Relaxed structures: Ca2PdAu

Films of Ca2PdAu with (010) faces were cut to different thicknesses. Each has the bulk's composition, and bare surfaces. Indices refer to the conventional cell of the ordered crystal (P21/m). The in-plane lattice was held at the bulk's, and all atoms relaxed.

Ca2PdAu (P21/m), relaxed in PBEsol:
{"group": "P2_1/m", "cell": {"a": 5.735, "b": 4.471, "c": 7.794, "beta": 109.82}, "sites": [["Au", "2e", 0.3435, 0.25, 0.2124], ["Ca", "2e", 0.2152, 0.75, 0.4308], ["Ca", "2e", 0.2224, 0.75, 0.929], ["Pd", "2e", 0.3478, 0.25, 0.711]]}

The (010) surface of Ca2PdAu (P21/m), 4.5 Å film, relaxed in r2SCAN:
8
Lattice="7.9318 -0.007 0 -1.9845 5.4553 0 0 0 15.2356" pbc="T T F"
Ca -1.014 4.097 6.433
Au 0.938 1.66 6.55
Ca 2.992 4.191 6.542
Pd 4.989 1.755 6.79
Pd 0.958 3.693 8.446
Ca 2.955 1.257 8.694
Au 5.009 3.788 8.686
Ca 6.961 1.352 8.803

The (010) surface of Ca2PdAu (P21/m), 4.5 Å film, relaxed in PBEsol:
8
Lattice="7.7938 0.0001 0 -1.9451 5.3956 0 0 0 15.2356" pbc="T T F"
Ca -0.997 4.057 6.42
Ca 2.941 4.139 6.544
Au 0.908 1.649 6.558
Pd 4.927 1.728 6.789
Pd 0.922 3.667 8.447
Ca 2.908 1.257 8.692
Au 4.94 3.747 8.677
Ca 6.846 1.339 8.816

The (010) surface of Ca2PdAu (P21/m), 6.7 Å film, relaxed in r2SCAN:
12
Lattice="7.9318 -0.007 0 -1.9845 5.4553 0 0 0 17.4712" pbc="T T F"
Au 1.015 1.818 6.559
Pd 4.946 1.897 6.632
Ca -0.987 4.173 6.567
Ca 2.961 4.247 6.578
Ca 3.009 1.219 8.736
Ca 6.91 1.249 8.736
Pd 0.995 3.653 8.736
Au 4.932 3.686 8.736
Pd 4.946 1.897 10.839
Au 1.015 1.818 10.913
Ca -0.987 4.173 10.904
Ca 2.961 4.247 10.893

The (010) surface of Ca2PdAu (P21/m), 6.7 Å film, relaxed in PBEsol:
12
Lattice="7.7938 0.0001 0 -1.9451 5.3956 0 0 0 17.4712" pbc="T T F"
Au 1.014 1.797 6.563
Pd 4.847 1.885 6.637
Ca -0.965 4.125 6.566
Ca 2.911 4.218 6.572
Ca 2.956 1.203 8.736
Ca 6.796 1.242 8.736
Pd 0.986 3.602 8.736
Au 4.845 3.647 8.736
Pd 4.847 1.885 10.835
Au 1.014 1.797 10.908
Ca -0.965 4.125 10.905
Ca 2.911 4.218 10.899

The (010) surface of Ca2PdAu (P21/m), 8.9 Å film, relaxed in r2SCAN:
16
Lattice="7.9318 -0.007 0 -1.9845 5.4553 0 0 0 19.7068" pbc="T T F"
Au 0.99 1.67 6.558
Ca -1.002 4.043 6.572
Ca 2.98 4.135 6.586
Pd 4.957 1.767 6.66
Ca 3.002 1.139 8.748
Pd 1.004 3.542 8.662
Ca 6.911 1.162 8.777
Au 4.943 3.558 8.765
Au 1.004 1.89 10.942
Ca -0.964 4.286 10.93
Pd 4.944 1.906 11.045
Ca 2.945 4.31 10.959
Pd 0.99 3.681 13.047
Ca 2.967 1.313 13.121
Ca 6.949 1.406 13.135
Au 4.957 3.779 13.149

The (010) surface of Ca2PdAu (P21/m), 8.9 Å film, relaxed in PBEsol:
16
Lattice="7.7938 0.0001 0 -1.9451 5.3956 0 0 0 19.7068" pbc="T T F"
Ca -0.964 3.959 6.536
Au 1.1 1.635 6.563
Ca 2.909 4.135 6.612
Pd 4.746 1.757 6.662
Ca 6.814 1.149 8.732
Pd 0.949 3.493 8.672
Ca 2.94 1.131 8.802
Au 4.899 3.516 8.753
Ca 2.909 4.265 10.905
Au 0.95 1.88 10.954
Pd 4.899 1.903 11.034
Ca -0.966 4.246 10.975
Pd 1.102 3.639 13.045
Ca 2.939 1.261 13.095
Au 4.749 3.761 13.144
Ca 6.812 1.437 13.171
